Computed properties of Ti2Pt3 (C2/m)

Ti2Pt3 was built from Ti2Pd3 (C2/m) by replacing Pd by Pt.

Method
We optimised the atoms and lattice with plane-wave r2SCAN, keeping the symmetry. For comparison we relaxed it with the hybrid HSE06.

Computing times, on virtual CPUs of a shared Intel Xeon server
Method | k-points | One run
r2SCAN | 11×11×8 | 2.1 min on 1 CPU
r2SCAN+D3(BJ) | 11×11×8 | 2.1 min on 1 CPU
HSEsol | 9×9×7 | 88 s on 6 CPUs
HSE06 | 9×9×7 | 1.9 min on 6 CPUs
One run is the wall time to compute the 5-atom cell from scratch, at fixed geometry with those k-points, plus any analysis of its bands, orbitals and charges, which differs between methods.

The plasma energy is the unscreened one, from the bands' slopes on the Fermi surface, which was sampled on a fine grid of its own, and not on the k-mesh. It is not the plasmon's energy, which is shifted by transitions between bands. Among metals that have been measured, Drude fits to optical data mostly come within 10% of such values for simple and noble metals. They are up to about 40% lower for transition metals and their compounds, and lower still for strongly correlated ones. The mean over directions is a root mean square. Spin-orbit coupling can matter with Pt: in tests on metals with 5d elements, it lowered the plasma energy by 5% typically and 17% at most. The resistivity is only the part that phonons cause in a perfect, ordered crystal, by the Boltzmann equation with harmonic phonons and no thermal expansion. In tests, half of 74 compounds measured 1.1 to 2 times r2SCAN's value, or 1.2 to 2.1 times PBEsol's, in part from their defects. A quarter measured more, carbides often several times as much, and a few about a third less than was computed. Spin-orbit coupling is left out, and can matter with Pt: in tests with Ta, W, Re, Ir and Pt, leaving it out put the resistivity 4 to 36% low. With a mean free path under about 3 nm a real metal's resistivity begins to saturate. That is left out, and may be why PBEsol puts titanium's and vanadium's about 25% high. Vanadium's is 60% high in r2SCAN, which makes its coupling too strong. The mean over directions is the inverse of the mean conductivity, and is near a polycrystal's value. HSE06 tends to make a metal's bands too wide and its moments too large, so a GGA is often nearer to measurement.

Properties
Property | r2SCAN | HSE06
Formation energy (eV/atom) | −0.977 | −1.043
Volume per atom (Å³) | 15.37 | 15.25
Resistivity from phonons at 300 K (mean over directions), in μΩ cm | 81.4 | n/a
Drude plasma energy (mean over directions), in eV | 3.17 | n/a

It has no band gap in r2SCAN, and the states at the Fermi level are mainly Ti d. It has none in HSEsol or HSE06 either.

Stability
At 0 K, r2SCAN finds no imaginary vibration in a supercell of 160 atoms.

Structure
The crystal is monoclinic (C2/m). Its primitive cell in POSCAR format:
Ti2Pt3
1.0
4.3705 -1.9483 0.0151
4.3705 1.9483 0.0151
-4.1453 0 4.4975
Ti Pt
2 3
Direct
0.4216 0.4216 0.2102
0.5784 0.5784 0.7898
0 0 0
0.2012 0.2012 0.6225
0.7988 0.7988 0.3775